Relaxed structures: Ni2Si

In Ni2Si at 6 GPa, every Ni atom was replaced by Co or Cu. Each began in the structure of Ni2Si, and the atoms and the lattice relaxed at 6 GPa within its symmetry.

Ni2Si (P63/mmc), at 6 GPa, relaxed in LDA (VASP):
{"group": "P6_3/mmc", "cell": {"a": 3.815, "c": 4.828}, "sites": [["Ni", "2a", 0, 0, 0], ["Ni", "2c", "1/3", "2/3", 0.25], ["Si", "2d", "1/3", "2/3", 0.75]]}

Co2Si (P63/mmc), at 6 GPa, relaxed in r2SCAN (VASP):
{"group": "P6_3/mmc", "cell": {"a": 3.826, "c": 4.789}, "sites": [["Co", "2a", 0, 0, 0], ["Co", "2c", "1/3", "2/3", 0.25], ["Si", "2d", "1/3", "2/3", 0.75]]}

Co2Si (P63/mmc), at 6 GPa, relaxed in PBEsol (GPAW):
{"group": "P6_3/mmc", "cell": {"a": 3.833, "c": 4.8}, "sites": [["Co", "2a", 0, 0, 0], ["Co", "2c", "1/3", "2/3", 0.25], ["Si", "2d", "1/3", "2/3", 0.75]]}

Co2Si (P63/mmc), at 6 GPa, relaxed in LDA (VASP):
{"group": "P6_3/mmc", "cell": {"a": 3.796, "c": 4.753}, "sites": [["Co", "2a", 0, 0, 0], ["Co", "2c", "1/3", "2/3", 0.25], ["Si", "2d", "1/3", "2/3", 0.75]]}

Cu2Si (P63/mmc), at 6 GPa, relaxed in r2SCAN (VASP):
{"group": "P6_3/mmc", "cell": {"a": 4.013, "c": 5.08}, "sites": [["Cu", "2a", 0, 0, 0], ["Cu", "2c", "1/3", "2/3", 0.25], ["Si", "2d", "1/3", "2/3", 0.75]]}

Cu2Si (P63/mmc), at 6 GPa, relaxed in PBEsol (GPAW):
{"group": "P6_3/mmc", "cell": {"a": 4.016, "c": 5.065}, "sites": [["Cu", "2a", 0, 0, 0], ["Cu", "2c", "1/3", "2/3", 0.25], ["Si", "2d", "1/3", "2/3", 0.75]]}

Cu2Si (P63/mmc), at 6 GPa, relaxed in LDA (VASP):
{"group": "P6_3/mmc", "cell": {"a": 3.976, "c": 5.018}, "sites": [["Cu", "2a", 0, 0, 0], ["Cu", "2c", "1/3", "2/3", 0.25], ["Si", "2d", "1/3", "2/3", 0.75]]}
